Orthorhombic Ba3Ca3Hg4 from first principles

Ba3Ca3Hg4 was built from Sr3Ca3Hg4 (Amm2; itself made from Ca3Hg2 by substitution) by replacing Sr by Ba.

Method
We optimised the atoms and lattice with plane-wave PBEsol in VASP, keeping the symmetry. For comparison we relaxed it with the machine-learned potential MACE-MPA-0.

Computing times, on virtual CPUs of a shared server
Method | k-points | One run
PBEsol (VASP) | 8×4×4 | not given
r2SCAN (Quantum ESPRESSO) | 8×4×4 | 5.6 min on 16 CPUs
MACE-MPA-0 | n/a | under 1 s on 1 CPU
One run is the wall time to compute the 10-atom cell from scratch, at fixed geometry with those k-points, plus any analysis of its bands, orbitals and charges, which differs between methods.

The density of states is a broadened average over interpolated bands, and can be 20% or more from the value at the Fermi level itself.

Structure
The crystal is orthorhombic (Amm2). Its primitive cell in extended XYZ format, in Å:
10
Lattice="4.386 0 0 0 6.2464 6.4156 0 -6.2464 6.4156" pbc="T T T"
Ca 0 -3.21 9.518
Ca 0 3.21 9.518
Ca 2.193 0 2.043
Ba 2.193 1.971 6.346
Ba 2.193 0 10.91
Ba 2.193 -1.971 6.346
Hg 0 4.614 6.644
Hg 0 0 8.247
Hg 0 0 4.356
Hg 0 -4.614 6.644

Properties
Property | Method and value
Formation energy (eV/atom) | PBEsol gives −0.452, MACE-MPA-0 gives −0.426
Volume per atom (Å³) | PBEsol gives 35.15, MACE-MPA-0 gives 36.97
Bulk modulus (GPa) | MACE-MPA-0 gives 22
Density of states within 0.4 eV of E_F (states/eV per atom) | PBEsol gives 0.97

It has no band gap in PBEsol, and the states at the Fermi level are mainly Hg p and Ba d.

Stability
At 0 K, MACE-MPA-0 finds no imaginary vibration in a supercell of 40 atoms.